Relaxed structures: CdHgAsCl

In CdHgAsCl at 0.5 GPa, every As atom was replaced by Sb or Bi. Each began in the structure of CdHgAsCl, and the atoms and the lattice relaxed at 0.5 GPa within its symmetry.

CdHgSbCl (P3m1), at 0.5 GPa, relaxed in PBE (GPAW):
{"group": "P3m1", "cell": {"a": 4.773, "c": 7.055}, "sites": [["Cd", "1c", "2/3", "1/3", 0.4623], ["Cl", "1c", "2/3", "1/3", 0.853], ["Hg", "1b", "1/3", "2/3", 0.0251], ["Sb", "1b", "1/3", "2/3", 0.4097]]}

CdHgBiCl (P3m1), at 0.5 GPa, relaxed in PBE (GPAW):
{"group": "P3m1", "cell": {"a": 4.928, "c": 7.004}, "sites": [["Bi", "1b", "1/3", "2/3", 0.4177], ["Cd", "1c", "2/3", "1/3", 0.4638], ["Cl", "1c", "2/3", "1/3", 0.8523], ["Hg", "1b", "1/3", "2/3", 0.0162]]}
